Relaxed structures: C5H6N2O4

In C5H6N2O4 at 6 GPa, every O atom was replaced by S or Se. Each began in the structure of C5H6N2O4, and the atoms and the lattice relaxed at 6 GPa within its symmetry.

C5H6N2O4 (P-1), at 6 GPa, relaxed in r2SCAN+D3(BJ):
{"group": "P-1", "cell": {"a": 3.21, "b": 9.424, "c": 9.635, "alpha": 62.55, "beta": 89.84, "gamma": 83.02}, "sites": [["C", "2i", 0.0116, 0.2481, 0.6763], ["C", "2i", 0.1444, 0.9859, 0.8341], ["C", "2i", 0.1823, 0.1351, 0.8238], ["C", "2i", 0.3007, 0.3187, 0.2458], ["C", "2i", 0.4359, 0.4698, 0.2435], ["H", "2i", 0.0179, 0.6229, 0.382], ["H", "2i", 0.1601, 0.5916, 0.0379], ["H", "2i", 0.1624, 0.0691, 0.3317], ["H", "2i", 0.2334, 0.8648, 0.9249], ["H", "2i", 0.2851, 0.7909, 0.501], ["H", "2i", 0.3204, 0.1613, 0.9089], ["N", "2i", 0.0396, 0.9892, 0.3007], ["N", "2i", 0.1204, 0.8313, 0.3946], ["O", "2i", 0.0855, 0.3338, 0.1316], ["O", "2i", 0.3246, 0.6056, 0.117], ["O", "2i", 0.3628, 0.5382, 0.6462], ["O", "2i", 0.4133, 0.1893, 0.3675]]}

C5H6N2S4 (P-1), at 6 GPa, relaxed in r2SCAN+D3(BJ):
{"group": "P-1", "cell": {"a": 3.532, "b": 10.055, "c": 10.263, "alpha": 107.45, "beta": 90.15, "gamma": 99.14}, "sites": [["C", "2i", 0.1318, 0.004, 0.8553], ["C", "2i", 0.1369, 0.7829, 0.7301], ["C", "2i", 0.246, 0.8791, 0.8579], ["C", "2i", 0.3951, 0.7022, 0.2729], ["C", "2i", 0.4928, 0.4307, 0.7131], ["H", "2i", 0.1549, 0.1064, 0.9293], ["H", "2i", 0.1658, 0.19, 0.4395], ["H", "2i", 0.171, 0.674, 0.6846], ["H", "2i", 0.1736, 0.9532, 0.3079], ["H", "2i", 0.2437, 0.5011, 0.078], ["H", "2i", 0.3832, 0.8583, 0.9412], ["N", "2i", 0.0343, 0.1514, 0.3421], ["N", "2i", 0.0369, 0.0182, 0.2672], ["S", "2i", 0.1803, 0.6979, 0.1256], ["S", "2i", 0.2594, 0.4329, 0.5744], ["S", "2i", 0.4053, 0.4216, 0.1489], ["S", "2i", 0.4783, 0.8489, 0.4072]]}

C5H6N2S4 (P-1), at 6 GPa, relaxed in rVV10:
{"group": "P-1", "cell": {"a": 3.567, "b": 10.116, "c": 10.29, "alpha": 107.12, "beta": 90.1, "gamma": 99.39}, "sites": [["C", "2i", 0.1333, 0.0022, 0.8556], ["C", "2i", 0.1383, 0.7816, 0.7306], ["C", "2i", 0.2476, 0.8776, 0.8582], ["C", "2i", 0.4, 0.7034, 0.2716], ["C", "2i", 0.4903, 0.4285, 0.7141], ["H", "2i", 0.1563, 0.1042, 0.9297], ["H", "2i", 0.1652, 0.1917, 0.44], ["H", "2i", 0.1726, 0.6731, 0.6852], ["H", "2i", 0.173, 0.9545, 0.3076], ["H", "2i", 0.2421, 0.4918, 0.073], ["H", "2i", 0.3838, 0.8566, 0.942], ["N", "2i", 0.0336, 0.1531, 0.3423], ["N", "2i", 0.0358, 0.0196, 0.2672], ["S", "2i", 0.1855, 0.7015, 0.1242], ["S", "2i", 0.256, 0.4326, 0.5753], ["S", "2i", 0.4093, 0.4215, 0.1493], ["S", "2i", 0.48, 0.8497, 0.4074]]}

C5H6N2Se4 (P-1), at 6 GPa, relaxed in r2SCAN+D3(BJ):
{"group": "P-1", "cell": {"a": 3.088, "b": 10.762, "c": 11.664, "alpha": 69.87, "beta": 87.61, "gamma": 82.97}, "sites": [["C", "2i", 0.1142, 0.8152, 0.1502], ["C", "2i", 0.2195, 0.9384, 0.1442], ["C", "2i", 0.2384, 0.6016, 0.7264], ["C", "2i", 0.2472, 0.9336, 0.2639], ["C", "2i", 0.3172, 0.7261, 0.7256], ["H", "2i", 0.0022, 0.3559, 0.6897], ["H", "2i", 0.057, 0.7753, 0.0802], ["H", "2i", 0.1728, 0.7727, 0.4303], ["H", "2i", 0.2687, 0.0222, 0.0644], ["H", "2i", 0.2881, 0.568, 0.9316], ["H", "2i", 0.3274, 0.0055, 0.3028], ["N", "2i", 0.0842, 0.7405, 0.2678], ["N", "2i", 0.1623, 0.8132, 0.3359], ["Se", "2i", 0.2128, 0.5562, 0.5879], ["Se", "2i", 0.2397, 0.4601, 0.8721], ["Se", "2i", 0.3275, 0.8681, 0.5813], ["Se", "2i", 0.3372, 0.7602, 0.8714]]}

C5H6N2Se4 (P-1), at 6 GPa, relaxed in rVV10:
{"group": "P-1", "cell": {"a": 3.138, "b": 10.877, "c": 11.726, "alpha": 70.08, "beta": 87.78, "gamma": 83.37}, "sites": [["C", "2i", 0.1122, 0.8141, 0.1503], ["C", "2i", 0.2212, 0.9366, 0.1432], ["C", "2i", 0.2443, 0.6038, 0.7265], ["C", "2i", 0.2495, 0.9339, 0.2623], ["C", "2i", 0.3119, 0.7274, 0.727], ["H", "2i", 0.0078, 0.3548, 0.6883], ["H", "2i", 0.0545, 0.7738, 0.0804], ["H", "2i", 0.1744, 0.7765, 0.4307], ["H", "2i", 0.2712, 0.0191, 0.0629], ["H", "2i", 0.2795, 0.556, 0.9382], ["H", "2i", 0.3334, 0.0063, 0.3], ["N", "2i", 0.081, 0.7409, 0.2685], ["N", "2i", 0.1621, 0.815, 0.3358], ["Se", "2i", 0.2179, 0.5568, 0.5868], ["Se", "2i", 0.2508, 0.4583, 0.8705], ["Se", "2i", 0.3195, 0.8699, 0.5815], ["Se", "2i", 0.3296, 0.764, 0.8735]]}
